Relaxed structures: InGaSe2

One point defect at a time was put into InGaSe2: Se-on-Ga antisite; In vacancy; H interstitial. The perfect cell has 32 atoms. Its lattice was held, and the atoms relaxed.

A neutral Se-on-Ga antisite in InGaSe2 (P-6m2), 32-atom cell, spin-polarized, relaxed in PBE+D3(BJ) (GPAW):
32
Lattice="7.7895 0 0 -3.8948 6.7459 0 0 0 16.3672" pbc="T T T"
In 1.934 3.34 1.378
In 5.829 3.348 1.388
In -0.028 6.687 1.425
In 3.886 6.717 1.363
Se -0.014 2.214 2.736
Se 3.88 2.212 2.738
Se 1.954 5.585 2.744
Se -1.991 5.584 2.772
Se 1.838 3.364 5.768
Se 5.631 3.412 5.791
Se -0.034 6.684 5.822
Se 7.686 0.01 5.855
Ga -0.193 2.308 6.776
Ga 3.73 2.183 6.926
Ga 1.88 5.559 7.036
Ga -2.012 5.651 6.972
Se 0.154 2.79 9.136
Ga 3.801 2.144 9.369
Ga -1.983 5.681 9.412
Ga 2.08 5.558 9.49
Se 5.846 3.315 10.284
Se 0.059 0.085 10.53
Se 0.039 6.666 10.524
Se 2.751 3.675 10.939
Se 0.012 2.234 13.593
Se -1.954 5.575 13.603
Se 1.93 5.601 13.647
Se 3.913 2.163 13.68
In 1.955 3.336 14.974
In 5.861 3.339 14.982
In -3.886 6.73 14.953
In -0.027 6.667 15.029

A neutral In vacancy in InGaSe2 (P-6m2), 32-atom cell, spin-polarized, relaxed in PBE+D3(BJ) (GPAW):
{"group": "P3m1", "cell": {"a": 7.79, "c": 16.367}, "sites": [["Ga", "1c", "2/3", "1/3", 0.4218], ["Ga", "1c", "2/3", "1/3", 0.5728], ["Ga", "3d", 0.1658, 0.3317, 0.4218], ["Ga", "3d", 0.1658, 0.3317, 0.5727], ["In", "1a", 0, 0, 0.9972], ["In", "3d", 0.5066, 0.0132, 0.9122], ["In", "3d", 0.5066, 0.0133, 0.0823], ["Se", "1a", 0, 0, 0.3512], ["Se", "1a", 0, 0, 0.6433], ["Se", "1c", "2/3", "1/3", 0.174], ["Se", "1c", "2/3", "1/3", 0.8204], ["Se", "3d", 0.001, 0.5005, 0.353], ["Se", "3d", 0.001, 0.5005, 0.6416], ["Se", "3d", 0.143, 0.2861, 0.1304], ["Se", "3d", 0.143, 0.2861, 0.8641]]}

A neutral H interstitial in InGaSe2 (P-6m2), 32-atom cell, relaxed in PBE+D3(BJ) (GPAW):
{"group": "P-6m2", "cell": {"a": 7.79, "c": 16.367}, "sites": [["Ga", "2g", 0, 0, 0.106], ["Ga", "6n", 0.005, 0.5025, 0.0752], ["H", "1a", 0, 0, 0], ["In", "2h", "1/3", "2/3", 0.4154], ["In", "6n", 0.3334, 0.1667, 0.4151], ["Se", "2g", 0, 0, 0.3312], ["Se", "2h", "1/3", "2/3", 0.1474], ["Se", "6n", 0.0009, 0.5005, 0.3321], ["Se", "6n", 0.3478, 0.1739, 0.1483]]}
